Relaxed structures: MgF2

Hydrostatic pressure was applied to MgF2. The atoms and the lattice relaxed at each pressure.

MgF2 (P42/mnm), relaxed in LDA (SIESTA):
{"group": "P4_2/mnm", "cell": {"a": 4.574, "c": 3.056}, "sites": [["F", "4f", 0.1961, 0.8039, 0.5], ["Mg", "2a", 0, 0, 0]]}

MgF2 (P42/mnm), at 3 GPa, relaxed in PBEsol (VASP):
{"group": "P4_2/mnm", "cell": {"a": 4.579, "c": 3.032}, "sites": [["F", "4f", 0.1972, 0.8028, 0.5], ["Mg", "2a", 0, 0, 0]]}

MgF2 (P42/mnm), at 3 GPa, relaxed in PBE (GPAW):
{"group": "P4_2/mnm", "cell": {"a": 4.643, "c": 3.066}, "sites": [["F", "4f", 0.1971, 0.8029, 0.5], ["Mg", "2a", 0, 0, 0]]}

MgF2 (P42/mnm), at 3 GPa, relaxed in LDA (SIESTA):
{"group": "P4_2/mnm", "cell": {"a": 4.531, "c": 3.035}, "sites": [["F", "4f", 0.1965, 0.8035, 0.5], ["Mg", "2a", 0, 0, 0]]}

MgF2 (P42/mnm), at 6 GPa, relaxed in PBEsol (VASP):
{"group": "P4_2/mnm", "cell": {"a": 4.538, "c": 3.011}, "sites": [["F", "4f", 0.1975, 0.8025, 0.5], ["Mg", "2a", 0, 0, 0]]}

MgF2 (P42/mnm), at 6 GPa, relaxed in PBE (GPAW):
{"group": "P4_2/mnm", "cell": {"a": 4.598, "c": 3.043}, "sites": [["F", "4f", 0.1975, 0.8025, 0.5], ["Mg", "2a", 0, 0, 0]]}

MgF2 (P42/mnm), at 6 GPa, relaxed in LDA (SIESTA):
{"group": "P4_2/mnm", "cell": {"a": 4.493, "c": 3.015}, "sites": [["F", "4f", 0.1968, 0.8032, 0.5], ["Mg", "2a", 0, 0, 0]]}

MgF2 (P42/mnm), at 9 GPa, relaxed in PBEsol (VASP):
{"group": "P4_2/mnm", "cell": {"a": 4.502, "c": 2.992}, "sites": [["F", "4f", 0.1978, 0.8022, 0.5], ["Mg", "2a", 0, 0, 0]]}

MgF2 (P42/mnm), at 9 GPa, relaxed in PBE (GPAW):
{"group": "P4_2/mnm", "cell": {"a": 4.559, "c": 3.023}, "sites": [["F", "4f", 0.1978, 0.8022, 0.5], ["Mg", "2a", 0, 0, 0]]}

MgF2 (P42/mnm), at 9 GPa, relaxed in LDA (SIESTA):
{"group": "P4_2/mnm", "cell": {"a": 4.459, "c": 2.996}, "sites": [["F", "4f", 0.197, 0.803, 0.5], ["Mg", "2a", 0, 0, 0]]}
